Computed properties of CaAuZn (Pnma)

CaAuZn was modelled from SrPdZn (Pnma) by replacing Pd by Au, then replacing Sr by Ca.

Our DFT code relaxed the cell in r2SCAN, with our DFT code's soft PAW datasets, plane waves to 500 eV, Gaussian smearing of 0.1 eV. A copy was also relaxed with the hybrid HSE06 (our DFT code), PBEsol (our DFT code) and the machine-learned potential SevenNet-l3i5.

Computing times, on virtual CPUs of a shared AMD EPYC server
Method | k-points | One run
r2SCAN (our DFT code) | 4×7×4 | 98 s on 1 CPU
PBEsol (our DFT code) | 4×7×4 | 71 s on 1 CPU
MGGAC (VASP) | 4×7×4 | not given
r2SCAN+SOC (our DFT code) | 4×7×4 | 98 s on 4 CPUs
HSE06 (our DFT code) | 4×7×4 | 79 s on 6 CPUs
SevenNet-l3i5 | n/a | under 1 s on 1 CPU
One run is the wall time to compute the 12-atom cell from scratch, at fixed geometry with those k-points, plus any analysis of its bands, orbitals and charges, which differs between methods.

HSE06 tends to make a metal's bands too wide and its moments too large, so a GGA is often nearer to measurement. The density of states is a broadened average over interpolated bands, and can be 20% or more from the value at the Fermi level itself.

Formation energy (eV/atom): r2SCAN gives −0.662, HSE06 gives −0.595, PBEsol gives −0.611, SevenNet-l3i5 gives −0.626
Volume per atom (Å³): r2SCAN gives 21.08, HSE06 gives 21.75, PBEsol gives 20.57, SevenNet-l3i5 gives 21.85
Bulk modulus (GPa): PBEsol gives 69, SevenNet-l3i5 gives 55
Density of states within 0.4 eV of E_F (states/eV per atom): r2SCAN gives 0.51, HSE06 gives 0.44, PBEsol gives 0.52
Shear modulus (GPa): PBEsol gives 21, SevenNet-l3i5 gives 13
Debye temperature from elasticity (K): PBEsol gives 194, SevenNet-l3i5 gives 158

It has no band gap in r2SCAN. It has none in HSE06 either.

At 0 K, PBEsol finds no imaginary vibration at the zone centre.

{"space_group": "Pnma (No. 62)", "abc_angstrom": [7.181, 4.524, 7.787], "angles": [90, 90, 90], "sites": [["Zn", "4c", 0.1713, 0.25, 0.4233], ["Ca", "4c", 0.0083, 0.25, 0.8039], ["Au", "4c", 0.2892, 0.25, 0.099]]}